Relaxed structures: YTe2

Films of YTe2 with (100) faces were cut to different thicknesses. Each has the bulk's composition, and bare surfaces. The in-plane lattice was held at the bulk's, and all atoms relaxed.

The (100) surface of YTe2 (P4/nmm), 6.6 Å film, relaxed in r2SCAN:
9
Lattice="4.4504 0 0 0 8.8897 0 0 0 17.3818" pbc="T T F"
Te 0 0.336 6.113
Te 2.225 5.456 6.523
Y 2.225 2.416 6.776
Te 0 3.223 8.691
Y 0 6.242 8.691
Te 2.225 8.78 8.691
Y 2.225 2.416 10.606
Te 2.225 5.456 10.859
Te 0 0.336 11.268

The (100) surface of YTe2 (P4/nmm), 6.6 Å film, relaxed in PBEsol:
9
Lattice="4.3818 0 0 0 8.7542 0 0 0 17.3818" pbc="T T F"
Te 0 0.22 6.267
Te 2.191 5.395 6.559
Y 2.191 2.386 6.807
Te 0 3.229 8.691
Y 0 6.23 8.691
Te 2.191 8.668 8.691
Y 2.191 2.386 10.575
Te 2.191 5.395 10.822
Te 0 0.22 11.114

The (100) surface of YTe2 (P4/nmm), 11.0 Å film, relaxed in r2SCAN:
15
Lattice="4.4504 0 0 0 8.8897 0 0 0 21.7636" pbc="T T F"
Te 0 0.664 5.867
Te 2.225 5.51 6.516
Y 2.225 2.502 6.853
Y 0 6.242 8.543
Te 2.225 8.772 8.583
Te 0 3.194 8.907
Y 2.225 2.24 10.882
Te 2.225 5.518 10.882
Te 0 8.692 10.882
Te 0 3.194 12.857
Y 0 6.242 13.221
Te 2.225 8.772 13.181
Y 2.225 2.502 14.911
Te 2.225 5.51 15.247
Te 0 0.664 15.897

The (100) surface of YTe2 (P4/nmm), 11.0 Å film, relaxed in PBEsol:
15
Lattice="4.3818 0 0 0 8.7542 0 0 0 21.7636" pbc="T T F"
Te 0 0.532 6.049
Te 2.191 5.441 6.569
Y 2.191 2.471 6.929
Y 0 6.211 8.577
Te 2.191 8.642 8.611
Te 0 3.177 8.942
Y 2.191 2.187 10.882
Te 2.191 5.45 10.882
Te 0 8.563 10.882
Te 0 3.177 12.822
Y 0 6.211 13.187
Te 2.191 8.642 13.153
Y 2.191 2.471 14.835
Te 2.191 5.441 15.195
Te 0 0.532 15.715

The (100) surface of YTe2 (P4/nmm), 15.3 Å film, relaxed in r2SCAN:
21
Lattice="4.4504 0 0 0 8.8897 0 0 0 26.1454" pbc="T T F"
Te 0 0.672 5.932
Te 2.225 5.548 6.482
Y 2.225 2.565 6.897
Y 0 6.28 8.498
Te 2.225 8.804 8.498
Te 0 3.259 8.957
Te 0 8.778 10.701
Te 2.225 5.52 10.917
Y 2.225 2.322 10.962
Te 0 3.182 13.073
Y 0 6.343 13.073
Te 2.225 8.755 13.073
Y 2.225 2.322 15.183
Te 2.225 5.52 15.228
Te 0 8.778 15.445
Te 0 3.259 17.189
Y 0 6.28 17.648
Te 2.225 8.804 17.647
Y 2.225 2.565 19.249
Te 2.225 5.548 19.663
Te 0 0.672 20.214

The (100) surface of YTe2 (P4/nmm), 15.3 Å film, relaxed in PBEsol:
21
Lattice="4.3818 0 0 0 8.7542 0 0 0 26.1454" pbc="T T F"
Te 0 0.569 6.123
Te 2.191 5.483 6.576
Y 2.191 2.535 7.002
Y 0 6.235 8.582
Te 2.191 8.667 8.577
Te 0 3.226 9.027
Te 0 8.651 10.755
Te 2.191 5.439 10.936
Y 2.191 2.26 10.994
Te 0 3.147 13.073
Y 0 6.276 13.073
Te 2.191 8.613 13.073
Y 2.191 2.26 15.151
Te 2.191 5.439 15.21
Te 0 8.651 15.39
Te 0 3.226 17.119
Y 0 6.235 17.564
Te 2.191 8.667 17.569
Y 2.191 2.535 19.144
Te 2.191 5.483 19.569
Te 0 0.569 20.022

The (100) surface of YTe2 (P4/nmm), 19.7 Å film, relaxed in r2SCAN:
27
Lattice="4.4504 0 0 0 8.8897 0 0 0 30.5272" pbc="T T F"
Te 0 0.823 5.775
Te 2.225 5.603 6.474
Y 2.225 2.609 6.835
Y 0 6.309 8.478
Te 2.225 8.854 8.454
Te 0 3.283 8.936
Te 0 8.772 10.694
Y 2.225 2.355 10.926
Te 2.225 5.524 10.919
Te 2.225 8.76 12.933
Y 0 6.336 13.041
Te 0 3.176 13.11
Y 2.225 2.279 15.264
Te 2.225 5.477 15.264
Te 0 8.773 15.264
Te 0 3.176 17.417
Y 0 6.336 17.486
Te 2.225 8.76 17.594
Y 2.225 2.355 19.601
Te 2.225 5.524 19.608
Te 0 8.772 19.833
Te 0 3.283 21.591
Y 0 6.309 22.049
Te 2.225 8.854 22.073
Y 2.225 2.609 23.692
Te 2.225 5.603 24.054
Te 0 0.823 24.752

The (100) surface of YTe2 (P4/nmm), 19.7 Å film, relaxed in PBEsol:
27
Lattice="4.3818 0 0 0 8.7542 0 0 0 30.5272" pbc="T T F"
Te 0 0.692 6.031
Te 2.191 5.536 6.595
Y 2.191 2.583 6.984
Y 0 6.265 8.595
Te 2.191 8.719 8.555
Te 0 3.252 9.04
Te 0 8.646 10.771
Y 2.191 2.285 10.996
Te 2.191 5.446 10.962
Te 2.191 8.621 12.999
Te 0 3.138 13.137
Y 0 6.269 13.072
Y 2.191 2.237 15.264
Te 2.191 5.396 15.264
Te 0 8.644 15.264
Te 0 3.138 17.39
Y 0 6.269 17.455
Te 2.191 8.621 17.528
Y 2.191 2.285 19.531
Te 2.191 5.446 19.565
Te 0 8.646 19.756
Te 0 3.252 21.487
Y 0 6.265 21.932
Te 2.191 8.719 21.972
Y 2.191 2.583 23.543
Te 2.191 5.536 23.932
Te 0 0.692 24.497
